Relaxed structures: TaNbCu3Al3

In TaNbCu3Al3, one Cu atom in 12 (next to 2 Al, 6 Cu, 2 Nb and 2 Ta) was replaced by Li, Co or Au. All runs used one cell of 32 atoms, in which the atoms and the lattice relaxed.

TaNbCu3Al3 (P4mm), relaxed in HSE06:
{"group": "P4mm", "cell": {"a": 3.852, "c": 7.974}, "sites": [["Al", "1a", 0, 0, 0.5269], ["Al", "2c", 0, 0.5, 0.2446], ["Cu", "1b", 0.5, 0.5, 0.9663], ["Cu", "2c", 0, 0.5, 0.7546], ["Nb", "1a", 0, 0, 0.9878], ["Ta", "1b", 0.5, 0.5, 0.5206]]}

Li substituting for Cu (next to 2 Al, 6 Cu, 2 Nb and 2 Ta) in TaNbCu3Al3 (P4mm), 1 in 12, relaxed in r2SCAN:
32
Lattice="0 -7.6681 0 -7.702 0 0 3.851 -3.834 -7.9458" pbc="T T T"
Al -1.926 -3.834 -6.05
Al -3.854 -9.583 -5.995
Al 0.003 -9.583 -5.995
Al -1.926 -7.668 -6.008
Al 1.926 -7.668 -6.003
Al -3.854 -5.753 -5.995
Al 0.003 -5.753 -5.995
Al 1.926 -3.834 -5.947
Al -3.858 -7.668 -3.769
Al 0.007 -7.668 -3.769
Ta -1.926 -5.751 -3.81
Ta -5.777 -5.749 -3.818
Al -3.847 -3.834 -3.754
Al -0.004 -3.834 -3.754
Ta -5.777 -1.919 -3.818
Ta -1.926 -1.917 -3.81
Cu -1.926 -7.668 -1.988
Cu -3.869 -5.761 -1.955
Cu 0.018 -5.761 -1.955
Cu -1.926 -3.834 -1.984
Cu -3.869 -1.907 -1.955
Cu 0.018 -1.907 -1.955
Li -5.777 -7.668 -1.85
Cu -5.777 -3.834 -1.943
Cu -1.926 -5.713 -0.332
Cu -1.926 -1.955 -0.332
Cu -5.777 -5.77 -0.187
Cu -5.777 -1.898 -0.187
Nb -3.748 -7.668 -0.091
Nb -0.103 -7.668 -0.091
Nb -3.849 -3.834 -0.128
Nb -0.002 -3.834 -0.128

Li substituting for Cu (next to 2 Al, 6 Cu, 2 Nb and 2 Ta) in TaNbCu3Al3 (P4mm), 1 in 12, relaxed in PBEsol:
32
Lattice="0 -7.6495 0 -7.6803 0 0 3.8401 -3.8247 -7.9082" pbc="T T T"
Al -3.842 -9.559 -5.974
Al 0.002 -9.559 -5.974
Al -1.92 -7.649 -5.986
Al 1.92 -7.649 -5.982
Al -3.842 -5.74 -5.974
Al 0.002 -5.74 -5.974
Al -1.92 -3.825 -6.029
Al 1.92 -3.825 -5.93
Ta -5.76 -5.733 -3.798
Ta -1.92 -5.739 -3.788
Ta -5.76 -1.917 -3.798
Ta -1.92 -1.911 -3.788
Al -3.85 -7.649 -3.729
Al 0.009 -7.649 -3.729
Al -3.836 -3.825 -3.719
Al -0.005 -3.825 -3.719
Cu -1.92 -7.649 -1.972
Cu -1.92 -3.825 -1.968
Cu -3.858 -5.746 -1.942
Cu 0.017 -5.746 -1.942
Cu -5.76 -3.825 -1.933
Cu -3.858 -1.903 -1.942
Cu 0.017 -1.903 -1.942
Li -5.76 -7.649 -1.844
Cu -1.92 -5.702 -0.328
Cu -1.92 -1.947 -0.328
Cu -5.76 -5.754 -0.208
Cu -5.76 -1.895 -0.208
Nb -3.745 -7.649 -0.095
Nb -0.095 -7.649 -0.095
Nb -3.839 -3.825 -0.13
Nb -0.002 -3.825 -0.13

Li substituting for Cu (next to 2 Al, 6 Cu, 2 Nb and 2 Ta) in TaNbCu3Al3 (P4mm), 1 in 12, relaxed in HSE06:
32
Lattice="0 -7.6769 0 -7.7099 0 0 3.8549 -3.8384 -8.0084" pbc="T T T"
Al -1.927 -7.677 -6.052
Al 1.927 -7.677 -6.066
Al -1.927 -3.838 -6.103
Al -3.858 -9.594 -6.045
Al 0.003 -9.594 -6.045
Al -3.858 -5.76 -6.045
Al 0.003 -5.76 -6.045
Al 1.927 -3.838 -5.99
Ta -5.782 -5.758 -3.862
Ta -5.782 -1.919 -3.862
Al -3.862 -7.677 -3.801
Al 0.007 -7.677 -3.801
Ta -1.927 -5.757 -3.846
Al -3.852 -3.838 -3.788
Al -0.003 -3.838 -3.788
Ta -1.927 -1.92 -3.846
Cu -1.927 -7.677 -1.997
Cu -3.873 -5.772 -1.968
Cu 0.018 -5.772 -1.968
Cu -5.782 -3.838 -1.967
Cu -1.927 -3.838 -1.992
Cu -3.873 -1.905 -1.968
Cu 0.018 -1.905 -1.968
Li -5.782 -7.677 -1.864
Cu -1.927 -5.705 -0.327
Cu -1.927 -1.972 -0.327
Cu -5.782 -5.797 -0.208
Cu -5.782 -1.88 -0.208
Nb -3.732 -7.677 -0.068
Nb -0.123 -7.677 -0.068
Nb -3.879 -3.838 -0.111
Nb 0.024 -3.838 -0.111

Co substituting for Cu (next to 2 Al, 6 Cu, 2 Nb and 2 Ta) in TaNbCu3Al3 (P4mm), 1 in 12, relaxed in r2SCAN:
32
Lattice="0 -7.7125 0 -7.6588 0 0 3.8294 -3.8562 -7.8979" pbc="T T T"
Al -3.825 -9.633 -5.971
Al -0.005 -9.633 -5.971
Al -1.915 -7.712 -5.968
Al 1.915 -7.712 -5.954
Al -3.825 -5.792 -5.971
Al -0.005 -5.792 -5.971
Al 1.915 -3.856 -6.029
Al -1.915 -3.856 -5.919
Ta -5.744 -5.804 -3.785
Ta -1.915 -5.785 -3.781
Ta -5.744 -1.908 -3.785
Ta -1.915 -1.928 -3.781
Al -3.827 -7.712 -3.684
Al -0.002 -7.712 -3.684
Al -3.837 -3.856 -3.733
Al 0.007 -3.856 -3.733
Cu -5.744 -3.856 -1.954
Cu -1.915 -3.856 -1.971
Co -5.744 -7.712 -1.935
Cu -1.915 -7.712 -1.917
Cu -3.858 -5.788 -1.943
Cu 0.029 -5.788 -1.943
Cu -3.858 -1.925 -1.943
Cu 0.029 -1.925 -1.943
Nb -7.514 -7.712 -0.178
Nb -3.975 -7.712 -0.178
Cu -1.915 -5.839 -0.245
Cu -5.744 -5.689 -0.196
Cu -5.744 -2.024 -0.196
Cu -1.915 -1.873 -0.245
Nb -3.773 -3.856 -0.135
Nb -0.057 -3.856 -0.135

Co substituting for Cu (next to 2 Al, 6 Cu, 2 Nb and 2 Ta) in TaNbCu3Al3 (P4mm), 1 in 12, relaxed in PBEsol:
32
Lattice="0 -7.6924 0 -7.6365 0 0 3.8183 -3.8462 -7.8673" pbc="T T T"
Al -3.813 -9.608 -5.954
Al -0.005 -9.608 -5.954
Al -1.909 -7.692 -5.952
Al -3.813 -5.777 -5.954
Al -0.005 -5.777 -5.954
Al 1.909 -3.846 -6.014
Al 1.909 -7.692 -5.939
Al -1.909 -3.846 -5.898
Ta -5.727 -5.789 -3.767
Ta -1.909 -5.771 -3.761
Ta -5.727 -1.904 -3.767
Ta -1.909 -1.922 -3.761
Al -3.817 -7.692 -3.655
Al -0.002 -7.692 -3.655
Al -3.825 -3.846 -3.701
Al 0.007 -3.846 -3.701
Cu -1.909 -3.846 -1.957
Co -5.727 -7.692 -1.93
Cu -1.909 -7.692 -1.903
Cu -3.846 -5.774 -1.932
Cu 0.027 -5.774 -1.932
Cu -5.727 -3.846 -1.945
Cu -3.846 -1.919 -1.932
Cu 0.027 -1.919 -1.932
Nb -7.495 -7.692 -0.175
Nb -3.96 -7.692 -0.175
Cu -1.909 -5.821 -0.25
Cu -5.727 -5.68 -0.215
Cu -5.727 -2.012 -0.215
Cu -1.909 -1.871 -0.25
Nb -3.766 -3.846 -0.138
Nb -0.052 -3.846 -0.138

Co substituting for Cu (next to 2 Al, 6 Cu, 2 Nb and 2 Ta) in TaNbCu3Al3 (P4mm), 1 in 12, relaxed in HSE06:
32
Lattice="0 -7.7367 0 -7.659 0 0 3.8295 -3.8683 -7.9459" pbc="T T T"
Al 1.915 -3.868 -6.084
Al -3.83 -9.659 -6.016
Al 0.001 -9.659 -6.016
Al -1.915 -7.737 -6.01
Al 1.915 -7.737 -5.97
Al -3.83 -5.814 -6.016
Al 0.001 -5.814 -6.016
Al -1.915 -3.868 -5.945
Ta -5.744 -5.819 -3.819
Ta -1.915 -5.803 -3.82
Al -3.838 -3.868 -3.758
Al 0.009 -3.868 -3.758
Ta -5.744 -1.918 -3.819
Ta -1.915 -1.934 -3.82
Al -3.83 -7.737 -3.699
Al 0 -7.737 -3.699
Cu -3.865 -5.805 -1.952
Cu 0.036 -5.805 -1.952
Cu -5.744 -3.868 -1.956
Cu -1.915 -3.868 -2.003
Cu -3.865 -1.932 -1.952
Cu 0.036 -1.932 -1.952
Co -5.744 -7.737 -1.946
Cu -1.915 -7.737 -1.932
Nb -7.443 -7.737 -0.188
Nb -4.046 -7.737 -0.188
Cu -1.915 -5.899 -0.245
Cu -5.744 -5.656 -0.17
Cu -5.744 -2.081 -0.17
Cu -1.915 -1.837 -0.245
Nb -3.716 -3.868 -0.119
Nb -0.114 -3.868 -0.119

Au substituting for Cu (next to 2 Al, 6 Cu, 2 Nb and 2 Ta) in TaNbCu3Al3 (P4mm), 1 in 12, relaxed in r2SCAN:
32
Lattice="0 -7.699 0 -7.6836 0 0 3.8418 -3.8495 -8.0288" pbc="T T T"
Al -3.843 -9.629 -6.06
Al 0.002 -9.629 -6.06
Al -1.921 -7.699 -6.081
Al -3.843 -5.769 -6.06
Al 0.002 -5.769 -6.06
Al -1.921 -3.849 -6.072
Al 1.921 -7.699 -6.046
Al 1.921 -3.849 -6.015
Al -3.825 -7.699 -3.868
Al -0.016 -7.699 -3.868
Ta -1.921 -5.768 -3.854
Ta -5.763 -5.748 -3.885
Ta -5.763 -1.951 -3.885
Ta -1.921 -1.931 -3.854
Al -3.844 -3.849 -3.776
Al 0.002 -3.849 -3.776
Cu -1.921 -7.699 -2.036
Cu -3.861 -5.753 -1.976
Cu 0.019 -5.753 -1.976
Cu -1.921 -3.849 -2.022
Cu -3.861 -1.946 -1.976
Cu 0.019 -1.946 -1.976
Au -5.763 -7.699 -1.917
Cu -5.763 -3.849 -1.922
Cu -1.921 -5.768 -0.395
Cu -1.921 -1.931 -0.395
Nb -3.742 -7.699 -0.082
Nb -0.099 -7.699 -0.082
Cu -5.763 -5.73 -0.072
Nb -3.785 -3.849 -0.114
Nb -0.057 -3.849 -0.114
Cu -5.763 -1.969 -0.072

Au substituting for Cu (next to 2 Al, 6 Cu, 2 Nb and 2 Ta) in TaNbCu3Al3 (P4mm), 1 in 12, relaxed in PBEsol:
32
Lattice="0 -7.681 0 -7.6633 0 0 3.8316 -3.8405 -7.987" pbc="T T T"
Al -1.916 -7.681 -6.059
Al -1.916 -3.84 -6.05
Al -3.834 -9.605 -6.037
Al 0.002 -9.605 -6.037
Al 1.916 -7.681 -6.024
Al -3.834 -5.757 -6.037
Al 0.002 -5.757 -6.037
Al 1.916 -3.84 -5.992
Ta -5.747 -5.732 -3.862
Ta -5.747 -1.949 -3.862
Al -3.815 -7.681 -3.826
Al -0.016 -7.681 -3.826
Ta -1.916 -5.754 -3.828
Ta -1.916 -1.927 -3.828
Al -3.832 -3.84 -3.738
Al 0.001 -3.84 -3.738
Cu -1.916 -7.681 -2.02
Cu -3.853 -5.743 -1.961
Cu 0.021 -5.743 -1.961
Cu -1.916 -3.84 -2.004
Cu -3.853 -1.938 -1.961
Cu 0.021 -1.938 -1.961
Au -5.747 -7.681 -1.908
Cu -5.747 -3.84 -1.913
Cu -1.916 -5.754 -0.385
Cu -1.916 -1.927 -0.385
Nb -3.734 -7.681 -0.087
Nb -0.098 -7.681 -0.087
Cu -5.747 -5.717 -0.098
Nb -3.779 -3.84 -0.119
Nb -0.052 -3.84 -0.119
Cu -5.747 -1.964 -0.098

Au substituting for Cu (next to 2 Al, 6 Cu, 2 Nb and 2 Ta) in TaNbCu3Al3 (P4mm), 1 in 12, relaxed in HSE06:
32
Lattice="0 -7.7169 0 -7.6998 0 0 3.8499 -3.8585 -8.0681" pbc="T T T"
Al -3.854 -9.651 -6.099
Al 0.004 -9.651 -6.099
Al -1.925 -7.717 -6.117
Al 1.925 -7.717 -6.08
Al -3.854 -5.783 -6.099
Al 0.004 -5.783 -6.099
Al -1.925 -3.858 -6.106
Al 1.925 -3.858 -6.056
Al -3.833 -7.717 -3.878
Al -0.017 -7.717 -3.878
Ta -5.775 -5.765 -3.908
Ta -1.925 -5.781 -3.883
Ta -5.775 -1.952 -3.908
Ta -1.925 -1.936 -3.883
Al -3.852 -3.858 -3.804
Al 0.002 -3.858 -3.804
Cu -1.925 -7.717 -2.034
Cu -3.866 -5.768 -1.983
Cu 0.016 -5.768 -1.983
Cu -1.925 -3.858 -2.025
Cu -3.866 -1.949 -1.983
Cu 0.016 -1.949 -1.983
Au -5.775 -7.717 -1.93
Cu -5.775 -3.858 -1.933
Cu -1.925 -5.785 -0.377
Cu -1.925 -1.932 -0.377
Nb -3.764 -7.717 -0.07
Nb -0.086 -7.717 -0.07
Cu -5.775 -5.741 -0.09
Nb -3.79 -3.858 -0.094
Nb -0.06 -3.858 -0.094
Cu -5.775 -1.975 -0.09
